Relaxed structures: Nb6WAl

One point defect at a time was put into Nb6WAl: W vacancy; Al-on-W antisite; Nb-on-W antisite. The perfect cell has 32 atoms. Its lattice was held, and the atoms relaxed.

Nb6WAl (Pm-3), relaxed in PBEsol:
{"group": "Pm-3", "cell": {"a": 5.155}, "sites": [["Al", "1b", 0.5, 0.5, 0.5], ["Nb", "6g", 0, 0.2453, 0.5], ["W", "1a", 0, 0, 0]]}

Nb6WAl (Pm-3), relaxed in r2SCAN+D3(BJ):
{"group": "Pm-3", "cell": {"a": 5.168}, "sites": [["Al", "1b", 0.5, 0.5, 0.5], ["Nb", "6g", 0, 0.2451, 0.5], ["W", "1a", 0, 0, 0]]}

A neutral W vacancy in Nb6WAl (Pm-3), 32-atom cell, relaxed in r2SCAN:
{"group": "Im-3", "cell": {"a": 10.392}, "sites": [["Al", "8c", 0.25, 0.25, 0.25], ["Nb", "24g", 0, 0.1215, 0.2522], ["Nb", "24g", 0, 0.376, 0.2517], ["W", "6b", 0, 0, 0.5]]}

A neutral W vacancy in Nb6WAl (Pm-3), 32-atom cell, relaxed in PBEsol:
{"group": "Im-3", "cell": {"a": 10.31}, "sites": [["Al", "8c", 0.25, 0.25, 0.25], ["Nb", "24g", 0, 0.122, 0.2512], ["Nb", "24g", 0, 0.376, 0.2511], ["W", "6b", 0, 0, 0.5]]}

A neutral W vacancy in Nb6WAl (Pm-3), 32-atom cell, relaxed in r2SCAN+D3(BJ):
{"group": "Im-3", "cell": {"a": 10.337}, "sites": [["Al", "8c", 0.25, 0.25, 0.25], ["Nb", "24g", 0, 0.1216, 0.2513], ["Nb", "24g", 0, 0.376, 0.2515], ["W", "6b", 0, 0, 0.5]]}

A neutral Al-on-W antisite in Nb6WAl (Pm-3), 32-atom cell, relaxed in r2SCAN:
{"group": "Im-3", "cell": {"a": 10.392}, "sites": [["Al", "2a", 0, 0, 0], ["Al", "8c", 0.25, 0.25, 0.25], ["Nb", "24g", 0, 0.1229, 0.2509], ["Nb", "24g", 0, 0.3773, 0.2508], ["W", "6b", 0, 0, 0.5]]}

A neutral Al-on-W antisite in Nb6WAl (Pm-3), 32-atom cell, relaxed in PBEsol:
{"group": "Im-3", "cell": {"a": 10.31}, "sites": [["Al", "2a", 0, 0, 0], ["Al", "8c", 0.25, 0.25, 0.25], ["Nb", "24g", 0, 0.1234, 0.2507], ["Nb", "24g", 0, 0.3772, 0.2505], ["W", "6b", 0, 0, 0.5]]}

A neutral Al-on-W antisite in Nb6WAl (Pm-3), 32-atom cell, relaxed in r2SCAN+D3(BJ):
{"group": "Im-3", "cell": {"a": 10.337}, "sites": [["Al", "2a", 0, 0, 0], ["Al", "8c", 0.25, 0.25, 0.25], ["Nb", "24g", 0, 0.123, 0.2506], ["Nb", "24g", 0, 0.3772, 0.2507], ["W", "6b", 0, 0, 0.5]]}

A neutral Nb-on-W antisite in Nb6WAl (Pm-3), 32-atom cell, relaxed in r2SCAN:
{"group": "Im-3", "cell": {"a": 10.392}, "sites": [["Al", "8c", 0.25, 0.25, 0.25], ["Nb", "2a", 0, 0, 0], ["Nb", "24g", 0, 0.1233, 0.2525], ["Nb", "24g", 0, 0.3778, 0.2502], ["W", "6b", 0, 0, 0.5]]}

A neutral Nb-on-W antisite in Nb6WAl (Pm-3), 32-atom cell, relaxed in PBEsol:
{"group": "Im-3", "cell": {"a": 10.31}, "sites": [["Al", "8c", 0.25, 0.25, 0.25], ["Nb", "2a", 0, 0, 0], ["Nb", "24g", 0, 0.1234, 0.2523], ["Nb", "24g", 0, 0.3774, 0.2503], ["W", "6b", 0, 0, 0.5]]}

A neutral Nb-on-W antisite in Nb6WAl (Pm-3), 32-atom cell, relaxed in r2SCAN+D3(BJ):
{"group": "Im-3", "cell": {"a": 10.337}, "sites": [["Al", "8c", 0.25, 0.25, 0.25], ["Nb", "2a", 0, 0, 0], ["Nb", "24g", 0, 0.1234, 0.2523], ["Nb", "24g", 0, 0.3776, 0.2502], ["W", "6b", 0, 0, 0.5]]}
